Relaxed structures: LiAlTe2

Films of LiAlTe2 with (110) faces were cut to different thicknesses. Each has the bulk's composition, and bare surfaces. The in-plane lattice was held at the bulk's, and all atoms relaxed.

The (110) surface of LiAlTe2 (I-42d), 6.7 Å film, relaxed in HSE06:
12
Lattice="7.4313 -0.0045 0 -1.9707 7.1652 0 0 0 17.6168" pbc="T T F"
Te 2.509 0.885 6.242
Te 5.384 4.585 6.579
Li 2.751 3.528 6.796
Al -1.572 7.086 7.075
Te 6.119 1.009 8.665
Li 3.408 0.233 8.808
Al 6.378 3.63 8.808
Te 1.406 4.578 8.952
Al 2.912 3.217 10.542
Li -1.915 7.159 10.82
Te 5.194 4.336 11.038
Te 2.541 0.927 11.375

The (110) surface of LiAlTe2 (I-42d), 6.7 Å film, relaxed in PBEsol:
12
Lattice="7.3866 -0.0003 0 -1.9548 7.1232 0 0 0 17.6168" pbc="T T F"
Te 2.521 0.875 6.249
Te 5.355 4.546 6.566
Li 2.731 3.516 6.814
Al -1.549 7.037 7.092
Te 6.054 0.998 8.665
Li 3.358 0.256 8.808
Al 6.336 3.617 8.808
Te 1.401 4.582 8.952
Al 2.906 3.193 10.525
Li -1.907 7.12 10.803
Te 5.181 4.318 11.051
Te 2.539 0.899 11.368

The (110) surface of LiAlTe2 (I-42d), 6.7 Å film, relaxed in r2SCAN:
12
Lattice="7.4417 0.0061 0 -1.9632 7.1781 0 0 0 17.6168" pbc="T T F"
Te 2.515 0.892 6.229
Te 5.405 4.604 6.571
Li 2.751 3.555 6.773
Al -1.558 7.099 7.06
Te 6.134 1.02 8.653
Li 3.415 0.236 8.808
Al 6.393 3.646 8.808
Te 1.416 4.585 8.964
Al 2.923 3.222 10.557
Li -1.924 7.176 10.844
Te 5.208 4.346 11.046
Te 2.544 0.931 11.388

The (110) surface of LiAlTe2 (I-42d), 11.2 Å film, relaxed in HSE06:
20
Lattice="7.4313 -0.0045 0 -1.9707 7.1652 0 0 0 22.0958" pbc="T T F"
Te 2.504 0.817 6.136
Te 5.375 4.557 6.606
Li 2.801 3.402 6.844
Al -1.538 7.05 7.097
Li 3.556 0.105 8.586
Te 6.19 0.987 8.723
Al 6.387 3.618 8.824
Te 1.426 4.496 8.906
Li 7.365 0.046 11.048
Al 2.663 3.632 11.048
Te 5.166 4.433 11.015
Te 2.553 1.006 11.081
Te 1.502 4.596 13.189
Al 3.662 0.044 13.272
Te 6.147 0.93 13.373
Li 6.3 3.703 13.51
Al -1.745 6.778 14.999
Li 2.922 3.559 15.252
Te 2.489 0.771 15.49
Te 5.335 4.53 15.96

The (110) surface of LiAlTe2 (I-42d), 11.2 Å film, relaxed in PBEsol:
20
Lattice="7.3866 -0.0003 0 -1.9548 7.1232 0 0 0 22.0958" pbc="T T F"
Te 2.506 0.799 6.141
Te 5.34 4.508 6.614
Li 2.777 3.376 6.868
Al -1.511 6.991 7.137
Li 3.52 0.123 8.589
Te 6.138 0.964 8.757
Al 6.341 3.595 8.844
Te 1.413 4.498 8.907
Li 7.33 0.043 11.048
Al 2.638 3.621 11.048
Te 5.14 4.418 11.041
Te 2.531 0.997 11.055
Te 1.468 4.57 13.189
Al 3.643 0.057 13.252
Te 6.126 0.948 13.339
Li 6.244 3.696 13.507
Al -1.71 6.731 14.959
Li 2.911 3.552 15.228
Te 2.497 0.78 15.481
Te 5.325 4.495 15.955

The (110) surface of LiAlTe2 (I-42d), 11.2 Å film, relaxed in r2SCAN:
20
Lattice="7.4417 0.0061 0 -1.9632 7.1781 0 0 0 22.0958" pbc="T T F"
Te 2.507 0.82 6.117
Te 5.392 4.573 6.588
Li 2.8 3.425 6.807
Al -1.529 7.061 7.074
Li 3.56 0.109 8.581
Te 6.202 0.996 8.706
Al 6.401 3.633 8.813
Te 1.434 4.503 8.902
Li 7.375 0.057 11.048
Al 2.674 3.642 11.048
Te 5.18 4.448 11.01
Te 2.56 1.012 11.086
Te 1.516 4.61 13.194
Al 3.669 0.05 13.283
Te 6.159 0.939 13.389
Li 6.315 3.723 13.515
Al -1.735 6.79 15.022
Li 2.917 3.577 15.288
Te 2.495 0.774 15.508
Te 5.351 4.55 15.979

The (110) surface of LiAlTe2 (I-42d), 15.7 Å film, relaxed in HSE06:
28
Lattice="7.4313 -0.0045 0 -1.9707 7.1652 0 0 0 26.5748" pbc="T T F"
Te 2.527 0.807 6.145
Te 5.406 4.533 6.558
Li 2.83 3.394 6.852
Al -1.518 7.023 7.083
Li 3.565 0.095 8.601
Te 6.21 0.959 8.711
Al 6.409 3.589 8.776
Te 1.441 4.484 8.913
Te 5.179 4.424 10.948
Li 7.378 0.018 11.056
Te 2.546 1.003 11.099
Al 2.68 3.625 11.059
Te 1.554 4.591 13.219
Al 3.652 0.046 13.287
Li 6.401 3.612 13.287
Te 6.145 0.862 13.356
Al 7.375 0.032 15.515
Te 2.437 0.86 15.476
Li 2.695 3.626 15.519
Te 5.294 4.576 15.627
Te 6.219 1 17.661
Al 6.426 3.611 17.799
Te 1.478 4.503 17.864
Li 3.582 0.117 17.973
Al 2.987 3.181 19.492
Li -1.764 7.118 19.723
Te 5.25 4.328 20.017
Te 2.621 0.93 20.43

The (110) surface of LiAlTe2 (I-42d), 15.7 Å film, relaxed in PBEsol:
28
Lattice="7.3866 -0.0003 0 -1.9548 7.1232 0 0 0 26.5748" pbc="T T F"
Te 2.536 0.794 6.17
Te 5.379 4.488 6.569
Li 2.815 3.375 6.894
Al -1.488 6.965 7.132
Li 3.529 0.113 8.626
Te 6.159 0.938 8.751
Al 6.366 3.566 8.8
Te 1.431 4.486 8.933
Te 5.154 4.413 10.974
Li 7.336 0.02 11.061
Te 2.521 0.991 11.093
Al 2.659 3.612 11.077
Te 1.534 4.557 13.242
Al 3.626 0.051 13.287
Te 6.114 0.876 13.333
Li 6.361 3.598 13.287
Al 7.323 0.041 15.498
Te 2.428 0.868 15.482
Li 2.683 3.605 15.513
Te 5.255 4.546 15.601
Te 6.155 0.994 17.642
Al 6.393 3.602 17.775
Te 1.486 4.497 17.824
Li 3.541 0.129 17.949
Al 2.992 3.153 19.443
Li -1.748 7.077 19.68
Te 5.243 4.31 20.006
Te 2.621 0.906 20.405

The (110) surface of LiAlTe2 (I-42d), 15.7 Å film, relaxed in r2SCAN:
28
Lattice="7.4417 0.0061 0 -1.9632 7.1781 0 0 0 26.5748" pbc="T T F"
Te 2.53 0.813 6.118
Te 5.424 4.552 6.534
Li 2.829 3.419 6.808
Al -1.508 7.036 7.051
Li 3.569 0.1 8.587
Te 6.223 0.97 8.685
Al 6.423 3.605 8.76
Te 1.449 4.492 8.903
Te 5.192 4.439 10.938
Li 7.387 0.027 11.045
Te 2.553 1.008 11.095
Al 2.691 3.634 11.053
Te 1.566 4.603 13.218
Al 3.659 0.05 13.287
Li 6.417 3.628 13.287
Te 6.156 0.87 13.357
Al 7.388 0.042 15.522
Te 2.443 0.864 15.48
Li 2.704 3.639 15.53
Te 5.311 4.595 15.637
Te 6.233 1.013 17.672
Al 6.441 3.628 17.815
Te 1.487 4.513 17.889
Li 3.587 0.123 17.988
Al 2.996 3.191 19.523
Li -1.773 7.137 19.767
Te 5.263 4.341 20.041
Te 2.625 0.937 20.457

The (110) surface of LiAlTe2 (I-42d), 20.2 Å film, relaxed in HSE06:
36
Lattice="7.4313 -0.0045 0 -1.9707 7.1652 0 0 0 31.0538" pbc="T T F"
Te 2.533 0.797 6.124
Te 5.415 4.524 6.552
Li 2.84 3.38 6.84
Al -1.506 7.014 7.074
Li 3.584 0.081 8.571
Te 6.225 0.949 8.705
Al 6.42 3.58 8.77
Te 1.452 4.473 8.901
Te 5.189 4.415 10.943
Al 2.692 3.61 11.046
Li 7.389 0.011 11.058
Te 2.562 0.987 11.063
Al 3.665 0.027 13.249
Te 1.566 4.573 13.207
Li 6.402 3.61 13.294
Te 6.153 0.857 13.363
Te 2.442 0.859 15.418
Al 7.384 0.032 15.527
Li 2.696 3.607 15.527
Te 5.278 4.579 15.636
Te 6.262 1 17.691
Li 3.673 0.031 17.76
Al 6.405 3.62 17.805
Te 1.465 4.441 17.847
Li 7.405 0.032 19.996
Al 2.692 3.61 20.008
Te 5.187 4.429 19.99
Te 2.576 0.989 20.111
Te 1.532 4.577 22.152
Al 3.707 0.022 22.284
Te 6.192 0.907 22.348
Li 6.331 3.683 22.482
Al -1.702 6.758 23.98
Li 2.952 3.528 24.214
Te 2.531 0.741 24.501
Te 5.363 4.507 24.93

The (110) surface of LiAlTe2 (I-42d), 20.2 Å film, relaxed in PBEsol:
36
Lattice="7.3866 -0.0003 0 -1.9548 7.1232 0 0 0 31.0538" pbc="T T F"
Te 2.54 0.783 6.157
Te 5.388 4.477 6.579
Li 2.824 3.359 6.895
Al -1.475 6.955 7.138
Li 3.552 0.098 8.601
Te 6.176 0.927 8.763
Al 6.377 3.556 8.809
Te 1.443 4.474 8.932
Te 5.165 4.403 10.984
Li 7.35 0.013 11.082
Te 2.541 0.974 11.062
Al 2.671 3.595 11.074
Te 1.543 4.538 13.24
Al 3.64 0.031 13.255
Li 6.359 3.596 13.311
Te 6.123 0.87 13.358
Te 2.433 0.871 15.427
Al 7.335 0.039 15.527
Li 2.681 3.588 15.527
Te 5.236 4.547 15.626
Li 3.647 0.039 17.743
Te 6.213 0.988 17.696
Al 6.365 3.605 17.799
Te 1.464 4.434 17.814
Li 7.364 0.031 19.972
Al 2.672 3.595 19.98
Te 5.165 4.415 19.991
Te 2.552 0.977 20.069
Te 1.499 4.548 22.121
Al 3.689 0.032 22.244
Te 6.172 0.922 22.291
Li 6.278 3.672 22.453
Al -1.666 6.705 23.916
Li 2.94 3.511 24.159
Te 2.54 0.742 24.475
Te 5.349 4.466 24.897

The (110) surface of LiAlTe2 (I-42d), 20.2 Å film, relaxed in r2SCAN:
36
Lattice="7.4417 0.0061 0 -1.9632 7.1781 0 0 0 31.0538" pbc="T T F"
Te 2.538 0.804 6.09
Te 5.434 4.544 6.521
Li 2.839 3.408 6.789
Al -1.497 7.029 7.036
Li 3.588 0.087 8.551
Te 6.237 0.962 8.673
Al 6.434 3.597 8.746
Te 1.46 4.482 8.883
Te 5.201 4.429 10.926
Li 7.397 0.022 11.04
Al 2.702 3.619 11.032
Te 2.568 0.992 11.053
Al 3.671 0.03 13.243
Te 1.577 4.584 13.198
Li 6.418 3.626 13.285
Te 6.163 0.865 13.357
Te 2.447 0.862 15.417
Al 7.396 0.041 15.527
Li 2.707 3.617 15.527
Te 5.295 4.597 15.636
Te 6.275 1.012 17.696
Li 3.68 0.036 17.768
Al 6.421 3.636 17.811
Te 1.475 4.451 17.855
Li 7.415 0.045 20.014
Al 2.703 3.621 20.022
Te 5.202 4.445 20.001
Te 2.583 0.996 20.128
Te 1.543 4.59 22.17
Al 3.712 0.028 22.307
Te 6.201 0.915 22.381
Li 6.344 3.701 22.503
Al -1.696 6.768 24.018
Li 2.944 3.544 24.265
Te 2.534 0.742 24.532
Te 5.375 4.524 24.964
